Relaxed structures: InAs

Biaxial strain was applied to InAs in the (0001) plane. Positive strain is tensile. The atoms and the rest of the lattice relaxed, so that the only stress is the imposed one.

InAs (P63mc), relaxed in BEEF-vdW (VASP):
{"group": "P6_3mc", "cell": {"a": 4.396, "c": 7.236}, "sites": [["As", "2b", "1/3", "2/3", 0.3747], ["In", "2b", "1/3", "2/3", 0.0007]]}

InAs (P63mc), -1.5% biaxial strain in the (0001) plane, relaxed in r2SCAN (VASP):
{"group": "P6_3mc", "cell": {"a": 4.247, "c": 7.14}, "sites": [["As", "2b", "1/3", "2/3", 0.373], ["In", "2b", "1/3", "2/3", 0.0024]]}

InAs (P63mc), -1.5% biaxial strain in the (0001) plane, relaxed in PBEsol (VASP):
{"group": "P6_3mc", "cell": {"a": 4.233, "c": 7.124}, "sites": [["As", "2b", "1/3", "2/3", 0.3728], ["In", "2b", "1/3", "2/3", 0.0026]]}

InAs (P63mc), -1.5% biaxial strain in the (0001) plane, relaxed in LDA (GPAW):
{"group": "P6_3mc", "cell": {"a": 4.182, "c": 7.042}, "sites": [["As", "2b", "1/3", "2/3", 0.3727], ["In", "2b", "1/3", "2/3", 0.0027]]}

InAs (P63mc), -1.5% biaxial strain in the (0001) plane, relaxed in BEEF-vdW (VASP):
{"group": "P6_3mc", "cell": {"a": 4.33, "c": 7.291}, "sites": [["As", "2b", "1/3", "2/3", 0.3729], ["In", "2b", "1/3", "2/3", 0.0025]]}

InAs (P63mc), -1.5% biaxial strain in the (0001) plane, relaxed in r2SCAN+D4 (VASP):
{"group": "P6_3mc", "cell": {"a": 4.231, "c": 7.119}, "sites": [["As", "2b", "1/3", "2/3", 0.3728], ["In", "2b", "1/3", "2/3", 0.0026]]}

InAs (P63mc), -3% biaxial strain in the (0001) plane, relaxed in r2SCAN (VASP):
{"group": "P6_3mc", "cell": {"a": 4.182, "c": 7.199}, "sites": [["As", "2b", "1/3", "2/3", 0.3709], ["In", "2b", "1/3", "2/3", 0.0045]]}

InAs (P63mc), -3% biaxial strain in the (0001) plane, relaxed in LDA (GPAW):
{"group": "P6_3mc", "cell": {"a": 4.118, "c": 7.106}, "sites": [["As", "2b", "1/3", "2/3", 0.3704], ["In", "2b", "1/3", "2/3", 0.005]]}

InAs (P63mc), -3% biaxial strain in the (0001) plane, relaxed in BEEF-vdW (VASP):
{"group": "P6_3mc", "cell": {"a": 4.264, "c": 7.347}, "sites": [["As", "2b", "1/3", "2/3", 0.371], ["In", "2b", "1/3", "2/3", 0.0044]]}

InAs (P63mc), -3% biaxial strain in the (0001) plane, relaxed in r2SCAN+D4 (VASP):
{"group": "P6_3mc", "cell": {"a": 4.167, "c": 7.18}, "sites": [["As", "2b", "1/3", "2/3", 0.3707], ["In", "2b", "1/3", "2/3", 0.0047]]}

InAs (P63mc), -4.5% biaxial strain in the (0001) plane, relaxed in r2SCAN (VASP):
{"group": "P6_3mc", "cell": {"a": 4.117, "c": 7.264}, "sites": [["As", "2b", "1/3", "2/3", 0.3687], ["In", "2b", "1/3", "2/3", 0.0067]]}

InAs (P63mc), -4.5% biaxial strain in the (0001) plane, relaxed in PBEsol (VASP):
{"group": "P6_3mc", "cell": {"a": 4.104, "c": 7.257}, "sites": [["As", "2b", "1/3", "2/3", 0.3683], ["In", "2b", "1/3", "2/3", 0.0071]]}

InAs (P63mc), -4.5% biaxial strain in the (0001) plane, relaxed in LDA (GPAW):
{"group": "P6_3mc", "cell": {"a": 4.054, "c": 7.174}, "sites": [["As", "2b", "1/3", "2/3", 0.3681], ["In", "2b", "1/3", "2/3", 0.0073]]}

InAs (P63mc), -4.5% biaxial strain in the (0001) plane, relaxed in BEEF-vdW (VASP):
{"group": "P6_3mc", "cell": {"a": 4.198, "c": 7.408}, "sites": [["As", "2b", "1/3", "2/3", 0.369], ["In", "2b", "1/3", "2/3", 0.0064]]}

InAs (P63mc), -4.5% biaxial strain in the (0001) plane, relaxed in r2SCAN+D4 (VASP):
{"group": "P6_3mc", "cell": {"a": 4.102, "c": 7.245}, "sites": [["As", "2b", "1/3", "2/3", 0.3684], ["In", "2b", "1/3", "2/3", 0.007]]}

InAs (P63mc), -4.5% biaxial strain in the (0001) plane, other dimensions held, relaxed in r2SCAN (VASP):
{"group": "P6_3mc", "cell": {"a": 4.117, "c": 7.084}, "sites": [["As", "2b", "1/3", "2/3", 0.3704], ["In", "2b", "1/3", "2/3", 0.005]]}

InAs (P63mc), -4.5% biaxial strain in the (0001) plane, other dimensions held, relaxed in PBEsol (VASP):
{"group": "P6_3mc", "cell": {"a": 4.104, "c": 7.063}, "sites": [["As", "2b", "1/3", "2/3", 0.3702], ["In", "2b", "1/3", "2/3", 0.0052]]}

InAs (P63mc), -4.5% biaxial strain in the (0001) plane, other dimensions held, relaxed in LDA (GPAW):
{"group": "P6_3mc", "cell": {"a": 4.054, "c": 6.982}, "sites": [["As", "2b", "1/3", "2/3", 0.3701], ["In", "2b", "1/3", "2/3", 0.0053]]}

InAs (P63mc), -4.5% biaxial strain in the (0001) plane, other dimensions held, relaxed in BEEF-vdW (VASP):
{"group": "P6_3mc", "cell": {"a": 4.198, "c": 7.235}, "sites": [["As", "2b", "1/3", "2/3", 0.3705], ["In", "2b", "1/3", "2/3", 0.0049]]}

InAs (P63mc), -4.5% biaxial strain in the (0001) plane, other dimensions held, relaxed in r2SCAN+D4 (VASP):
{"group": "P6_3mc", "cell": {"a": 4.102, "c": 7.061}, "sites": [["As", "2b", "1/3", "2/3", 0.3703], ["In", "2b", "1/3", "2/3", 0.0051]]}
